LaMgBN (P4/nmm)

LaMgBN was derived from LaNiBN (P4/nmm) by replacing Ni by Mg.

The geometry is from PBEsol (420 eV cutoff) under symmetry constraints. Values from the machine-learned potential PET-OMat-S and r2SCAN follow a separate relaxation.

Computing times, on virtual CPUs of a shared Intel Xeon (Granite Rapids) server
Method | k-points | One run
PBEsol | 10×10×5 | 43 s on 1 CPU
r2SCAN | 10×10×5 | 34 s on 1 CPU
HSE06 | 6×6×3 | 4.4 min on 1 CPU
PET-OMat-S | n/a | under 1 s on 1 CPU
One run is the wall time to compute the 8-atom cell from scratch, at fixed geometry with those k-points, plus any analysis of its bands, orbitals and charges, which differs between methods.

The resistivity is only the part that phonons cause in a perfect, ordered crystal, by the Boltzmann equation with harmonic phonons and no thermal expansion. In tests, half of 39 compounds measured 1.2 to 2 times PBEsol's, in part from their defects. A third measured more, carbides often several times as much, and a few somewhat less. The mean over directions is the inverse of the mean conductivity, and is near a polycrystal's value.

The crystal is tetragonal (P4/nmm). Its primitive cell in POSCAR format:
LaMgBN
1.0
3.8256 0 0
0 3.8256 0
0 0 8.4233
B N Mg La
2 2 2 2
Direct
0.5 0 0.6922
0 0.5 0.3078
0 0.5 0.1381
0.5 0 0.8619
0.5 0.5 0.5
0 0 0.5
0.5 0 0.1536
0 0.5 0.8464

At 0 K, PBEsol finds no imaginary vibration in a supercell of 144 atoms, though PET-OMat-S finds it unstable, with imaginary vibration in a supercell of 32 atoms (down to 106i cm⁻¹).

Formation energy (eV/atom): PBEsol gives −0.711, PET-OMat-S gives −0.715, r2SCAN gives −0.772
Volume per atom (Å³): PBEsol gives 15.41, PET-OMat-S gives 15.86, r2SCAN gives 15.85
Resistivity from phonons at 300 K (mean over directions), in μΩ cm: PBEsol gives 25.2
Bulk modulus (GPa): PBEsol gives 99, PET-OMat-S gives 89, r2SCAN gives 96

It has no band gap in PBEsol.